Relaxed structures: In3AlP3Sb

In In3AlP3Sb, one Sb atom in 4 was replaced by As, Sn or Te. All runs used one cell of 32 atoms, in which the atoms and the lattice relaxed.

In3AlP3Sb (Cm), relaxed in r2SCAN:
{"group": "Cm", "cell": {"a": 15.538, "b": 4.225, "c": 7.282, "beta": 117.37}, "sites": [["Al", "2a", 0.2606, 0.5, 0.1144], ["In", "2a", 0.2491, 0, 0.5652], ["In", "2a", 0.4929, 0.5, 0.6609], ["In", "2a", 0.4978, 0, 0.1599], ["P", "2a", 0.1878, 0.5, 0.3396], ["P", "2a", 0.4335, 0, 0.7643], ["P", "2a", 0.4346, 0.5, 0.2684], ["Sb", "2a", 0.1938, 0, 0.8771]]}

In3AlP3Sb (Cm), relaxed in PBEsol:
{"group": "Cm", "cell": {"a": 15.464, "b": 4.207, "c": 7.247, "beta": 117.39}, "sites": [["Al", "2a", 0.261, 0.5, 0.1153], ["In", "2a", 0.2487, 0, 0.5647], ["In", "2a", 0.4929, 0.5, 0.6608], ["In", "2a", 0.4977, 0, 0.1594], ["P", "2a", 0.1874, 0.5, 0.3399], ["P", "2a", 0.4333, 0, 0.7638], ["P", "2a", 0.4353, 0.5, 0.2687], ["Sb", "2a", 0.1938, 0, 0.8774]]}

In3AlP3Sb (Cm), relaxed in HSE06:
{"group": "Cm", "cell": {"a": 15.522, "b": 4.22, "c": 7.276, "beta": 117.39}, "sites": [["Al", "2a", 0.2605, 0.5, 0.1144], ["In", "2a", 0.2491, 0, 0.5652], ["In", "2a", 0.4928, 0.5, 0.6609], ["In", "2a", 0.4976, 0, 0.1597], ["P", "2a", 0.1878, 0.5, 0.3399], ["P", "2a", 0.4336, 0, 0.7645], ["P", "2a", 0.4348, 0.5, 0.2687], ["Sb", "2a", 0.1938, 0, 0.8768]]}

As substituting for Sb in In3AlP3Sb (Cm), 1 in 4, relaxed in r2SCAN:
32
Lattice="-3.3553 -4.2016 6.4237 3.3553 -4.2016 -6.4237 12.1188 -4.2016 6.4611" pbc="T T T"
In 5.26 -4.202 -2.723
In 8.753 -6.304 -2.181
In 1.15 -4.202 -2.097
As 3.437 -4.202 -0.77
Al 3.624 -6.211 0.67
Al 3.624 -2.192 0.67
Al 11.389 -8.403 0.783
In 7.131 -8.403 1.032
In 7.187 -4.202 1.062
P 5.794 -6.283 1.709
P 13.57 -8.403 1.805
P 9.482 -8.403 2.197
P 1.767 -6.305 2.181
P 1.767 -2.098 2.181
In 1.94 -4.202 3.63
In 9.72 -10.486 3.668
In 9.72 -6.321 3.668
In 5.397 -6.301 4.243
P 4.128 -8.403 4.933
P 4.131 -4.202 4.916
P 11.915 -10.484 4.961
P 11.915 -6.323 4.961
Sb 0.054 -4.202 5.645
Sb 7.791 -10.511 5.651
Sb 7.791 -6.296 5.651
Al 8.024 -8.403 7.18
In 11.544 -10.505 7.5
In 11.544 -6.302 7.5
P 2.439 -6.322 8.133
P 10.196 -8.403 8.181
P 6.165 -8.403 8.652
In 9.792 -8.403 10.707

As substituting for Sb in In3AlP3Sb (Cm), 1 in 4, relaxed in PBEsol:
32
Lattice="-3.3409 -4.1853 6.3936 3.3409 -4.1853 -6.3936 12.0612 -4.1853 6.428" pbc="T T T"
In 5.236 -4.185 -2.714
In 8.712 -6.28 -2.173
In 1.144 -4.185 -2.086
As 3.423 -4.185 -0.771
Al 3.609 -6.185 0.671
Al 3.609 -2.185 0.671
Al 11.338 -8.371 0.783
In 7.095 -8.371 1.021
In 7.157 -4.185 1.054
P 5.776 -6.258 1.701
P 13.515 -8.371 1.797
P 9.427 -8.371 2.184
P 1.752 -6.282 2.172
P 1.752 -2.089 2.172
In 9.67 -10.443 3.646
In 9.67 -6.298 3.646
In 1.923 -4.185 3.609
In 5.371 -6.276 4.22
P 11.857 -10.443 4.932
P 4.11 -8.371 4.907
P 11.857 -6.299 4.932
P 4.108 -4.185 4.887
Sb 7.753 -10.471 5.624
Sb 7.753 -6.271 5.624
Sb 0.053 -4.185 5.624
Al 7.988 -8.371 7.149
In 11.488 -10.465 7.459
In 11.488 -6.276 7.459
P 10.157 -8.371 8.141
P 2.435 -6.298 8.095
P 6.13 -8.371 8.614
In 9.744 -8.371 10.654

As substituting for Sb in In3AlP3Sb (Cm), 1 in 4, relaxed in HSE06:
32
Lattice="-3.3538 -4.1974 6.4186 3.3538 -4.1974 -6.4186 12.1054 -4.1974 6.452" pbc="T T T"
In 5.257 -4.197 -2.722
In 8.744 -6.298 -2.181
In 1.146 -4.197 -2.097
As 3.433 -4.197 -0.774
Al 3.62 -6.207 0.67
Al 3.62 -2.188 0.67
Al 11.377 -8.395 0.778
In 7.122 -8.395 1.028
In 7.178 -4.197 1.057
P 5.792 -6.277 1.709
P 13.56 -8.395 1.801
P 9.471 -8.395 2.194
P 1.762 -6.299 2.181
P 1.762 -2.096 2.181
In 1.937 -4.197 3.626
In 9.71 -10.476 3.662
In 9.71 -6.314 3.662
In 5.39 -6.294 4.238
P 4.125 -8.395 4.928
P 4.127 -4.197 4.911
P 11.903 -10.474 4.953
P 11.903 -6.316 4.953
Sb 7.783 -10.5 5.642
Sb 7.783 -6.29 5.642
Sb 0.054 -4.197 5.638
Al 8.014 -8.395 7.171
In 11.529 -10.494 7.488
In 11.529 -6.295 7.488
P 2.438 -6.315 8.128
P 10.187 -8.395 8.172
P 6.155 -8.395 8.644
In 9.779 -8.395 10.695

Sn substituting for Sb in In3AlP3Sb (Cm), 1 in 4, relaxed in r2SCAN:
32
Lattice="-3.37 -4.1861 6.4915 3.37 -4.1861 -6.4915 12.2264 -4.1861 6.5577" pbc="T T T"
In 5.324 -4.186 -2.789
In 8.836 -6.276 -2.139
Sn 3.414 -4.186 -0.808
Al 11.487 -8.372 0.784
Al 3.716 -6.27 0.815
Al 3.716 -2.102 0.815
In 7.246 -8.372 1.08
In 7.223 -4.186 1.067
P 13.657 -8.372 1.793
P 5.882 -6.289 1.814
P 9.593 -8.372 2.234
P 1.782 -6.283 2.197
P 1.782 -2.089 2.197
In 9.775 -10.471 3.709
In 9.775 -6.273 3.709
In 1.987 -4.186 3.671
In 13.296 -8.372 4.349
In 5.466 -6.282 4.352
P 11.96 -10.457 5.011
P 4.163 -8.372 4.996
P 11.96 -6.287 5.011
P 4.165 -4.186 5.004
Sb 7.871 -10.463 5.727
Sb 7.871 -6.281 5.727
Sb 0.058 -4.186 5.68
Al 8.117 -8.372 7.284
In 11.649 -10.47 7.573
In 11.649 -6.274 7.573
P 10.299 -8.372 8.301
P 2.512 -6.27 8.306
P 6.209 -8.372 8.716
In 9.863 -8.372 10.84

Sn substituting for Sb in In3AlP3Sb (Cm), 1 in 4, relaxed in PBEsol:
32
Lattice="-3.3556 -4.1655 6.4595 3.3556 -4.1655 -6.4595 12.1694 -4.1655 6.5229" pbc="T T T"
In 5.294 -4.165 -2.779
In 8.795 -6.245 -2.128
Sn 3.396 -4.165 -0.804
Al 11.439 -8.331 0.785
Al 3.703 -6.236 0.814
Al 3.703 -2.095 0.814
In 7.214 -8.331 1.07
In 7.187 -4.165 1.055
P 13.607 -8.331 1.785
P 5.866 -6.258 1.808
P 9.544 -8.331 2.223
P 1.766 -6.253 2.186
P 1.766 -2.078 2.186
In 1.971 -4.165 3.65
In 9.725 -10.422 3.685
In 9.725 -6.24 3.685
In 13.231 -8.331 4.323
In 5.44 -6.251 4.331
P 11.902 -10.405 4.981
P 4.138 -8.331 4.965
P 11.902 -6.257 4.981
P 4.142 -4.165 4.975
Sb 7.835 -10.412 5.698
Sb 7.835 -6.25 5.698
Sb 0.056 -4.165 5.654
Al 8.085 -8.331 7.253
In 11.597 -10.418 7.53
In 11.597 -6.244 7.53
P 10.263 -8.331 8.262
P 2.51 -6.238 8.268
P 6.171 -8.331 8.668
In 9.817 -8.331 10.785

Sn substituting for Sb in In3AlP3Sb (Cm), 1 in 4, relaxed in HSE06:
32
Lattice="-3.3706 -4.179 6.4879 3.3706 -4.179 -6.4879 12.2182 -4.179 6.5488" pbc="T T T"
In 5.328 -4.179 -2.788
In 8.835 -6.267 -2.14
Sn 3.407 -4.179 -0.825
Al 11.479 -8.358 0.781
Al 3.713 -6.257 0.824
Al 3.713 -2.101 0.824
In 7.239 -8.358 1.074
In 7.219 -4.179 1.056
P 13.651 -8.358 1.789
P 5.883 -6.276 1.812
P 9.585 -8.358 2.231
P 1.779 -6.273 2.196
P 1.779 -2.085 2.196
In 9.768 -10.454 3.704
In 9.768 -6.262 3.704
In 1.987 -4.179 3.667
In 13.274 -8.358 4.338
In 5.465 -6.27 4.348
P 11.952 -10.443 5.004
P 4.166 -8.358 4.988
P 11.952 -6.273 5.004
P 4.164 -4.179 4.999
Sb 7.867 -10.446 5.72
Sb 7.867 -6.27 5.72
Sb 0.057 -4.179 5.674
Al 8.11 -8.358 7.277
In 11.638 -10.453 7.562
In 11.638 -6.263 7.562
P 10.294 -8.358 8.293
P 2.512 -6.261 8.3
P 6.201 -8.358 8.708
In 9.855 -8.358 10.827

Te substituting for Sb in In3AlP3Sb (Cm), 1 in 4, relaxed in r2SCAN:
32
Lattice="-3.3807 -4.2491 6.4936 3.3807 -4.2491 -6.4936 12.1326 -4.2491 6.491" pbc="T T T"
In 5.436 -4.249 -2.94
In 8.786 -6.373 -2.193
Te 3.438 -4.249 -0.802
Al 11.404 -8.498 0.731
Al 3.658 -6.423 0.797
Al 3.658 -2.075 0.797
In 7.166 -8.498 1.046
In 7.165 -4.249 1.059
P 13.608 -8.498 1.725
P 5.825 -6.373 1.76
P 9.533 -8.498 2.205
P 1.755 -6.339 2.201
P 1.755 -2.159 2.201
In 9.71 -10.62 3.656
In 9.71 -6.376 3.656
In 1.989 -4.249 3.686
In 13.061 -8.498 4.219
In 5.405 -6.374 4.301
P 11.915 -10.632 4.975
P 4.143 -8.498 4.987
P 11.915 -6.365 4.975
P 4.165 -4.249 4.987
Sb 7.812 -10.62 5.692
Sb 7.812 -6.376 5.692
Sb 0.046 -4.249 5.685
Al 8.015 -8.498 7.23
In 11.531 -10.606 7.525
In 11.531 -6.39 7.525
P 10.197 -8.498 8.232
P 2.444 -6.374 8.254
P 6.147 -8.498 8.704
In 9.782 -8.498 10.763

Te substituting for Sb in In3AlP3Sb (Cm), 1 in 4, relaxed in PBEsol:
32
Lattice="-3.3675 -4.229 6.4643 3.3675 -4.229 -6.4643 12.0696 -4.229 6.4536" pbc="T T T"
In 5.406 -4.229 -2.929
In 8.746 -6.343 -2.188
Te 3.426 -4.229 -0.802
Al 11.349 -8.458 0.729
Al 3.641 -6.392 0.796
Al 3.641 -2.066 0.796
In 7.128 -8.458 1.032
In 7.13 -4.229 1.046
P 13.549 -8.458 1.713
P 5.808 -6.341 1.751
P 9.475 -8.458 2.189
P 1.734 -6.308 2.191
P 1.734 -2.15 2.191
In 9.658 -10.568 3.629
In 9.658 -6.347 3.629
In 1.976 -4.229 3.666
In 13.001 -8.458 4.195
In 5.378 -6.344 4.276
P 11.852 -10.582 4.943
P 11.852 -6.334 4.943
P 4.123 -8.458 4.959
P 4.144 -4.229 4.958
Sb 7.774 -10.571 5.661
Sb 7.774 -6.345 5.661
Sb 0.043 -4.229 5.656
Al 7.971 -8.458 7.197
In 11.466 -10.556 7.479
In 11.466 -6.36 7.479
P 10.15 -8.458 8.19
P 2.441 -6.345 8.215
P 6.103 -8.458 8.662
In 9.727 -8.458 10.705

Te substituting for Sb in In3AlP3Sb (Cm), 1 in 4, relaxed in HSE06:
32
Lattice="-3.3758 -4.2336 6.4898 3.3758 -4.2336 -6.4898 12.1371 -4.2336 6.4986" pbc="T T T"
In 5.449 -4.234 -2.938
In 8.789 -6.347 -2.19
Te 3.447 -4.234 -0.801
Al 11.399 -8.467 0.745
Al 3.659 -6.405 0.799
Al 3.659 -2.063 0.799
In 7.162 -8.467 1.051
In 7.168 -4.234 1.059
P 13.602 -8.467 1.74
P 5.827 -6.35 1.764
P 9.522 -8.467 2.213
P 1.752 -6.317 2.203
P 1.752 -2.15 2.203
In 9.717 -10.582 3.665
In 9.717 -6.353 3.665
In 2.003 -4.234 3.694
In 13.078 -8.467 4.231
In 5.413 -6.354 4.3
P 11.917 -10.59 4.98
P 4.15 -8.467 4.987
P 11.917 -6.344 4.98
P 4.171 -4.234 4.992
Sb 7.815 -10.582 5.695
Sb 7.815 -6.353 5.695
Sb 0.043 -4.234 5.674
Al 8.016 -8.467 7.24
In 11.532 -10.569 7.53
In 11.532 -6.366 7.53
P 10.197 -8.467 8.238
P 2.451 -6.351 8.254
P 6.152 -8.467 8.713
In 9.785 -8.467 10.759
